MoVS2Se2 (P3m1)

The starting structure is that of MoSe2 (P6_3/mmc), with 1/2 of the Se replaced by S and 1/2 of the Mo replaced by V in one ordered arrangement.

How was it computed?
Structure relaxed by PBE+D3(BJ) in the program VASP. Also run on that structure: r2SCAN+rVV10 (VASP) and LDA (GPAW).

Computing times, on virtual CPUs of a shared server
Method | k-points | One run
PBE+D3(BJ) (VASP) | 14×14×3 | not given
LDA (GPAW) | 14×14×3 | 5.4 min on 4 CPUs
r2SCAN+rVV10 (VASP) | 14×14×3 | not given
One run is the wall time to compute the 6-atom cell from scratch, at fixed geometry with those k-points, plus any analysis of its bands, orbitals and charges, which differs between methods.

The density of states is a broadened average over interpolated bands, and can be 20% or more from the value at the Fermi level itself. The formation energy's elemental references include the S8 molecule. Bulk MoVS2Se2 was computed with parallel spins. At its relaxed geometry under PBE+D3(BJ), one antiparallel start ends about 30 meV per magnetic atom higher, and no other order was tried. The k-mesh alone can make changes of about 3% in the density of states, so its trend here is hardly resolved. A review of the runs doubts the density of states, as the average over energy may be far from the value at the Fermi level itself, and can even change the other way.

Where are the atoms?
The crystal is trigonal (P3m1). Its primitive cell in extended XYZ format, in Å:
6
Lattice="-1.6065 2.7826 0 -1.6065 -2.7826 0 0 0 12.1444" pbc="T T T"
S -1.607 0.928 10.68
S 0 0 4.548
V -1.607 0.928 3.132
Se -1.607 0.928 7.442
Se 0 0 1.478
Mo 0 0 9.155

What does the calculation predict?
Method | Formation energy (eV/atom) | Spin moment per atom (μB) | Volume per atom (Å³) | Density of states at E_F (states/eV per atom)
PBE+D3(BJ) | −0.842 | 0.13 | 18.10 | 0.30
r2SCAN+rVV10 | n/a | 0.16 | n/a | 0.13
LDA | n/a | 0.00 | n/a | 0.56

It has no band gap in PBE+D3(BJ), and the states at the Fermi level are mainly V d.